ZrScRu (Pmmm)

ZrScRu was modelled from Hf2Ru (P4/mmm) by making a 1 + 1 superlattice of Hf and Sc (110) planes, then replacing Hf by Zr.

The geometry is from r2SCAN (VASP, 450 eV cutoff) under symmetry constraints. Single-point runs followed with LDA (VASP). Values from PBEsol (Quantum ESPRESSO) and the machine-learned potential PET-OMat-S follow a separate relaxation.

Computing times, on virtual CPUs of a shared Intel Xeon server
Method | k-points | One run
r2SCAN (VASP) | 7×7×3 | not given
PBEsol (Quantum ESPRESSO) | 7×7×3 | 6.7 min on 8 CPUs
LDA (VASP) | 7×7×3 | not given
r2SCAN-L (VASP) | 7×7×3 | not given
PET-OMat-S | n/a | under 1 s on 1 CPU
One run is the wall time to compute the 12-atom cell from scratch, at fixed geometry with those k-points, plus any analysis of its bands, orbitals and charges, which differs between methods.

The density of states is a broadened average over interpolated bands, and can be 20% or more from the value at the Fermi level itself.

The crystal is orthorhombic (Pmmm). Its primitive cell in POSCAR format:
ZrScRu
1.0
0 4.5887 0
4.6037 0 0
0 0 -10.8855
Ru Sc Zr
4 4 4
Direct
0.5 0 0.8498
0 0.5 0.8492
0.5 0 0.1502
0 0.5 0.1508
0 0 0
0.5 0 0.5
0 0 0.7099
0 0 0.2901
0.5 0.5 0
0 0.5 0.5
0.5 0.5 0.7059
0.5 0.5 0.2941

At 0 K, PET-OMat-S finds no imaginary vibration in a supercell of 48 atoms.

Property | r2SCAN | PBEsol | PET-OMat-S | LDA
Formation energy (eV/atom) | −0.461 | −0.405 | −0.404 | n/a
Volume per atom (Å³) | 19.16 | 18.44 | 19.21 | n/a
Bulk modulus (GPa) | n/a | n/a | 103 | n/a
Density of states within 0.4 eV of E_F (states/eV per atom) | 0.77 | 0.82 | n/a | 0.86

It has no band gap in r2SCAN, and the states at the Fermi level are mainly Zr d and Sc d.